Relaxed structures: Sc4SiGeS2

In Sc4SiGeS2, every S atom was replaced by Se or Te. Each began in the structure of Sc4SiGeS2, and the atoms and the lattice relaxed within its symmetry.

Sc4SiGeS2 (P2/m), relaxed in r2SCAN-L (VASP):
{"group": "P2/m", "cell": {"a": 6.505, "b": 3.757, "c": 6.655, "beta": 109.03}, "sites": [["Ge", "1e", 0.5, 0.5, 0], ["S", "1f", 0, 0.5, 0.5], ["S", "1g", 0.5, 0, 0.5], ["Sc", "2m", 0.2485, 0, 0.7502], ["Sc", "2n", 0.2483, 0.5, 0.249], ["Si", "1a", 0, 0, 0]]}

Sc4SiGeS2 (P2/m), relaxed in AM05 (SIESTA):
{"group": "P2/m", "cell": {"a": 6.397, "b": 3.708, "c": 6.628, "beta": 108.86}, "sites": [["Ge", "1e", 0.5, 0.5, 0], ["S", "1f", 0, 0.5, 0.5], ["S", "1g", 0.5, 0, 0.5], ["Sc", "2m", 0.2472, 0, 0.7455], ["Sc", "2n", 0.2494, 0.5, 0.2535], ["Si", "1a", 0, 0, 0]]}

Sc4SiGeSe2 (P2/m), relaxed in PBEsol (GPAW):
{"group": "P2/m", "cell": {"a": 6.576, "b": 3.799, "c": 6.739, "beta": 109.0}, "sites": [["Ge", "1e", 0.5, 0.5, 0], ["Sc", "2m", 0.2518, 0, 0.7591], ["Sc", "2n", 0.2455, 0.5, 0.2402], ["Se", "1f", 0, 0.5, 0.5], ["Se", "1g", 0.5, 0, 0.5], ["Si", "1a", 0, 0, 0]]}

Sc4SiGeTe2 (P2/m), relaxed in PBEsol (GPAW):
{"group": "P2/m", "cell": {"a": 6.822, "b": 3.942, "c": 6.998, "beta": 108.99}, "sites": [["Ge", "1e", 0.5, 0.5, 0], ["Sc", "2m", 0.2589, 0, 0.7804], ["Sc", "2n", 0.2385, 0.5, 0.2193], ["Si", "1a", 0, 0, 0], ["Te", "1f", 0, 0.5, 0.5], ["Te", "1g", 0.5, 0, 0.5]]}

Sc4SiGeTe2 (P2/m), relaxed in r2SCAN-L (VASP):
{"group": "P2/m", "cell": {"a": 6.919, "b": 3.994, "c": 7.081, "beta": 109.03}, "sites": [["Ge", "1e", 0.5, 0.5, 0], ["Sc", "2m", 0.2599, 0, 0.784], ["Sc", "2n", 0.2374, 0.5, 0.2157], ["Si", "1a", 0, 0, 0], ["Te", "1f", 0, 0.5, 0.5], ["Te", "1g", 0.5, 0, 0.5]]}

Sc4SiGeTe2 (P2/m), relaxed in AM05 (SIESTA):
{"group": "P2/m", "cell": {"a": 6.838, "b": 3.951, "c": 7.034, "beta": 108.93}, "sites": [["Ge", "1e", 0.5, 0.5, 0], ["Sc", "2m", 0.2594, 0, 0.7823], ["Sc", "2n", 0.2378, 0.5, 0.2174], ["Si", "1a", 0, 0, 0], ["Te", "1f", 0, 0.5, 0.5], ["Te", "1g", 0.5, 0, 0.5]]}

Sc4SiGeSe2 (P2/m), held on the lattice of Sc4SiGeS2, relaxed in r2SCAN (VASP):
{"group": "P2/m", "cell": {"a": 6.53, "b": 3.774, "c": 6.673, "beta": 109.02}, "sites": [["Ge", "1e", 0.5, 0.5, 0], ["Sc", "2m", 0.2527, 0, 0.7609], ["Sc", "2n", 0.2453, 0.5, 0.2389], ["Se", "1f", 0, 0.5, 0.5], ["Se", "1g", 0.5, 0, 0.5], ["Si", "1a", 0, 0, 0]]}

Sc4SiGeSe2 (P2/m), held on the lattice of Sc4SiGeS2, relaxed in PBEsol (GPAW):
{"group": "P2/m", "cell": {"a": 6.39, "b": 3.693, "c": 6.618, "beta": 108.75}, "sites": [["Ge", "1e", 0.5, 0.5, 0], ["Sc", "2m", 0.251, 0, 0.7564], ["Sc", "2n", 0.2463, 0.5, 0.2429], ["Se", "1f", 0, 0.5, 0.5], ["Se", "1g", 0.5, 0, 0.5], ["Si", "1a", 0, 0, 0]]}
